Relaxed structures: WMo5

The amount of Ta in WMo5 was varied, by putting it in place of one W atom in cells of 36 and 24 atoms. In each cell the atoms and the lattice relaxed.

Ta substituting for W in WMo5 (P2/m), 16.7% Ta, relaxed in PBEsol:
{"group": "C2/m", "cell": {"a": 16.303, "b": 8.867, "c": 9.409, "beta": 125.2}, "sites": [["Mo", "4h", 0, 0.2497, 0.5], ["Mo", "4i", 0.0001, 0, 0.6663], ["Mo", "4i", 0.0001, 0.5, 0.6667], ["Mo", "4i", 0.1661, 0.5, 0.6663], ["Mo", "4i", 0.1663, 0, 0.6666], ["Mo", "4i", 0.1674, 0.5, 0.0004], ["Mo", "4i", 0.1678, 0, 0.0001], ["Mo", "8j", 0.0003, 0.2517, 0.1686], ["Mo", "8j", 0.1666, 0.25, 0.8331], ["Mo", "8j", 0.1668, 0.25, 0.501], ["Mo", "8j", 0.1669, 0.2504, 0.1662], ["Ta", "2a", 0, 0, 0], ["W", "2b", 0, 0.5, 0], ["W", "4i", 0.1671, 0.5, 0.3337], ["W", "4i", 0.1678, 0, 0.3356]]}

Ta substituting for W in WMo5 (P2/m), 25% Ta, relaxed in PBEsol:
{"group": "C2/m", "cell": {"a": 10.885, "b": 8.874, "c": 8.141, "beta": 109.43}, "sites": [["Mo", "4i", 0, 0, 0.164], ["Mo", "4i", 0.0001, 0.5, 0.166], ["Mo", "4i", 0.2493, 0.5, 0.833], ["Mo", "4i", 0.2498, 0.5, 0.1654], ["Mo", "8j", 0.1246, 0.2502, 0.3326], ["Mo", "8j", 0.1249, 0.2506, 0.9998], ["Mo", "8j", 0.1261, 0.2512, 0.6684], ["Ta", "2c", 0, 0, 0.5], ["W", "2d", 0, 0.5, 0.5], ["W", "4i", 0.2485, 0.5, 0.4996]]}
